Crystal record: In3GaTe2S2 (P3m1)

This crystal was modelled from In3GaSe2S2 (P3m1; itself made from InSe by substitution) by replacing Se by Te.

Method
VASP relaxed the cell in r2SCAN+D3(BJ), with PBE PAW potentials (S, Ga_d, In_d, Te), a 450 eV cutoff, Gaussian smearing of 0.02 eV. That geometry also served for the hybrid HSE06@PBE (GPAW). A copy was also relaxed with PBE+D3(BJ) (GPAW).

Computing times, on virtual CPUs of a shared server
Method | k-points | One run
r2SCAN+D3(BJ) (VASP) | 8×8×2 | not given
r2SCAN+D3(BJ) (GPAW) | 8×8×2 | 4.9 min on 8 CPUs
PBE+D3(BJ) (GPAW) | 8×8×2 | 2.6 min on 2 CPUs
SCAN (GPAW) | 8×8×2 | 5.1 min on 8 CPUs
HSE06@PBE (GPAW) | 4×4×1 | 41 s on 2 CPUs
One run is the wall time to compute the 8-atom cell from scratch, at fixed geometry with those k-points, plus any analysis of its bands, orbitals and charges, which differs between methods.

Spin-orbit coupling is left out of the properties listed below, though the crystal holds Te. The formation energy's elemental references include the S8 molecule.

Structure
{"space_group": "P3m1 (No. 156)", "abc_angstrom": [4.034, 4.034, 16.863], "angles": [90, 90, 120], "sites": [["S", "1b", 0.3333, 0.6667, 0.4048], ["S", "1a", 0, 0, 0.8926], ["Ga", "1b", 0.3333, 0.6667, 0.6737], ["Te", "1a", 0, 0, 0.5984], ["Te", "1b", 0.3333, 0.6667, 0.0855], ["In", "1a", 0, 0, 0.3405], ["In", "1b", 0.3333, 0.6667, 0.8288], ["In", "1a", 0, 0, 0.1757]]}

Properties
Method | Band gap (eV) | Formation energy (eV/atom) | Volume per atom (Å³) | Harmonic-mean electron mass (m_e)
r2SCAN+D3(BJ) | 0.87 | −0.555 | 29.70 | 0.146
HSE06@PBE | 1.03 | n/a | n/a | n/a
PBE+D3(BJ) | 0.40 | −0.422 | 29.21 | 0.094

In r2SCAN+D3(BJ) the gap is nearly direct; the valence edge is mainly S p and Te p.

Stability
At 0 K, the machine-learned potential PET-OMat-S+D3(BJ) finds no imaginary vibration in a supercell of 32 atoms.